Relaxed structures: Ti3In

In Ti3In, every Ti atom was replaced by Zr, Nb or Ta. Each began in the structure of Ti3In, and the atoms and the lattice relaxed within its symmetry.

Ti3In (P63/mmc), relaxed in mBEEF (VASP):
{"group": "P6_3/mmc", "cell": {"a": 5.863, "c": 4.764}, "sites": [["In", "2d", "1/3", "2/3", 0.75], ["Ti", "6h", 0.1653, 0.3307, 0.25]]}

Ti3In (P63/mmc), relaxed in rSCAN (VASP):
{"group": "P6_3/mmc", "cell": {"a": 5.893, "c": 4.769}, "sites": [["In", "2d", "1/3", "2/3", 0.75], ["Ti", "6h", 0.1654, 0.3308, 0.25]]}

Ti3In (P63/mmc), relaxed in HSE03 (our DFT code):
{"group": "P6_3/mmc", "cell": {"a": 5.892, "c": 4.76}, "sites": [["In", "2d", "1/3", "2/3", 0.75], ["Ti", "6h", 0.1661, 0.3323, 0.25]]}

Zr3In (P63/mmc), relaxed in AM05 (VASP):
{"group": "P6_3/mmc", "cell": {"a": 6.232, "c": 5.153}, "sites": [["In", "2d", "1/3", "2/3", 0.75], ["Zr", "6h", 0.1686, 0.3372, 0.25]]}

Zr3In (P63/mmc), relaxed in mBEEF (VASP):
{"group": "P6_3/mmc", "cell": {"a": 6.274, "c": 5.194}, "sites": [["In", "2d", "1/3", "2/3", 0.75], ["Zr", "6h", 0.1685, 0.337, 0.25]]}

Zr3In (P63/mmc), relaxed in rSCAN (VASP):
{"group": "P6_3/mmc", "cell": {"a": 6.305, "c": 5.201}, "sites": [["In", "2d", "1/3", "2/3", 0.75], ["Zr", "6h", 0.169, 0.338, 0.25]]}

Zr3In (P63/mmc), relaxed in HSE03 (our DFT code):
{"group": "P6_3/mmc", "cell": {"a": 6.32, "c": 5.188}, "sites": [["In", "2d", "1/3", "2/3", 0.75], ["Zr", "6h", 0.169, 0.338, 0.25]]}

Zr3In (P63/mmc), relaxed in HSE06 (our DFT code):
{"group": "P6_3/mmc", "cell": {"a": 6.322, "c": 5.18}, "sites": [["In", "2d", "1/3", "2/3", 0.75], ["Zr", "6h", 0.1694, 0.3387, 0.25]]}

Zr3In (P63/mmc), relaxed in LDA (CP2K):
{"group": "P6_3/mmc", "cell": {"a": 6.164, "c": 5.119}, "sites": [["In", "2d", "1/3", "2/3", 0.75], ["Zr", "6h", 0.1684, 0.3369, 0.25]]}

Nb3In (P63/mmc), unstable to distortion according to a learned potential, relaxed in AM05 (VASP):
{"group": "P6_3/mmc", "cell": {"a": 5.957, "c": 4.809}, "sites": [["In", "2d", "1/3", "2/3", 0.75], ["Nb", "6h", 0.1597, 0.3194, 0.25]]}

Nb3In (P63/mmc), unstable to distortion according to a learned potential, relaxed in mBEEF (VASP):
{"group": "P6_3/mmc", "cell": {"a": 5.966, "c": 4.823}, "sites": [["In", "2d", "1/3", "2/3", 0.75], ["Nb", "6h", 0.1574, 0.3147, 0.25]]}

Nb3In (P63/mmc), unstable to distortion according to a learned potential, relaxed in rSCAN (VASP):
{"group": "P6_3/mmc", "cell": {"a": 6.029, "c": 4.848}, "sites": [["In", "2d", "1/3", "2/3", 0.75], ["Nb", "6h", 0.1587, 0.3174, 0.25]]}

Nb3In (P63/mmc), unstable to distortion according to a learned potential, relaxed in HSE03 (our DFT code):
{"group": "P6_3/mmc", "cell": {"a": 6.009, "c": 4.823}, "sites": [["In", "2d", "1/3", "2/3", 0.75], ["Nb", "6h", 0.1574, 0.3149, 0.25]]}

Nb3In (P63/mmc), unstable to distortion according to a learned potential, relaxed in HSE06 (our DFT code):
{"group": "P6_3/mmc", "cell": {"a": 6.01, "c": 4.813}, "sites": [["In", "2d", "1/3", "2/3", 0.75], ["Nb", "6h", 0.1575, 0.3149, 0.25]]}

Ta3In (P63/mmc), unstable to distortion according to a learned potential, relaxed in r2SCAN (our DFT code):
{"group": "P6_3/mmc", "cell": {"a": 5.995, "c": 4.839}, "sites": [["In", "2d", "1/3", "2/3", 0.75], ["Ta", "6h", 0.1583, 0.3167, 0.25]]}

Ta3In (P63/mmc), unstable to distortion according to a learned potential, relaxed in PBEsol (our DFT code):
{"group": "P6_3/mmc", "cell": {"a": 5.945, "c": 4.812}, "sites": [["In", "2d", "1/3", "2/3", 0.75], ["Ta", "6h", 0.1589, 0.3177, 0.25]]}

Ta3In (P63/mmc), unstable to distortion according to a learned potential, relaxed in AM05 (VASP):
{"group": "P6_3/mmc", "cell": {"a": 5.943, "c": 4.8}, "sites": [["In", "2d", "1/3", "2/3", 0.75], ["Ta", "6h", 0.1588, 0.3176, 0.25]]}

Ta3In (P63/mmc), unstable to distortion according to a learned potential, relaxed in mBEEF (VASP):
{"group": "P6_3/mmc", "cell": {"a": 5.947, "c": 4.776}, "sites": [["In", "2d", "1/3", "2/3", 0.75], ["Ta", "6h", 0.1566, 0.3132, 0.25]]}

Ta3In (P63/mmc), unstable to distortion according to a learned potential, relaxed in rSCAN (VASP):
{"group": "P6_3/mmc", "cell": {"a": 6.004, "c": 4.833}, "sites": [["In", "2d", "1/3", "2/3", 0.75], ["Ta", "6h", 0.1579, 0.3158, 0.25]]}

Ta3In (P63/mmc), unstable to distortion according to a learned potential, relaxed in HSE03 (our DFT code):
{"group": "P6_3/mmc", "cell": {"a": 6.016, "c": 4.817}, "sites": [["In", "2d", "1/3", "2/3", 0.75], ["Ta", "6h", 0.1582, 0.3164, 0.25]]}

Ta3In (P63/mmc), unstable to distortion according to a learned potential, relaxed in HSE06 (our DFT code):
{"group": "P6_3/mmc", "cell": {"a": 6.022, "c": 4.8}, "sites": [["In", "2d", "1/3", "2/3", 0.75], ["Ta", "6h", 0.1582, 0.3164, 0.25]]}

Zr3In (P63/mmc), held on the lattice of Ti3In, relaxed in AM05 (VASP):
{"group": "P6_3/mmc", "cell": {"a": 5.839, "c": 4.734}, "sites": [["In", "2d", "1/3", "2/3", 0.75], ["Zr", "6h", 0.1687, 0.3373, 0.25]]}

Zr3In (P63/mmc), held on the lattice of Ti3In, relaxed in mBEEF (VASP):
{"group": "P6_3/mmc", "cell": {"a": 5.875, "c": 4.758}, "sites": [["In", "2d", "1/3", "2/3", 0.75], ["Zr", "6h", 0.1687, 0.3375, 0.25]]}

Zr3In (P63/mmc), held on the lattice of Ti3In, relaxed in rSCAN (VASP):
{"group": "P6_3/mmc", "cell": {"a": 5.892, "c": 4.769}, "sites": [["In", "2d", "1/3", "2/3", 0.75], ["Zr", "6h", 0.169, 0.3381, 0.25]]}

Zr3In (P63/mmc), held on the lattice of Ti3In, relaxed in HSE03 (our DFT code):
{"group": "P6_3/mmc", "cell": {"a": 5.892, "c": 4.76}, "sites": [["In", "2d", "1/3", "2/3", 0.75], ["Zr", "6h", 0.169, 0.338, 0.25]]}

Zr3In (P63/mmc), held on the lattice of Ti3In, relaxed in HSE06 (our DFT code):
{"group": "P6_3/mmc", "cell": {"a": 5.885, "c": 4.757}, "sites": [["In", "2d", "1/3", "2/3", 0.75], ["Zr", "6h", 0.1691, 0.3383, 0.25]]}
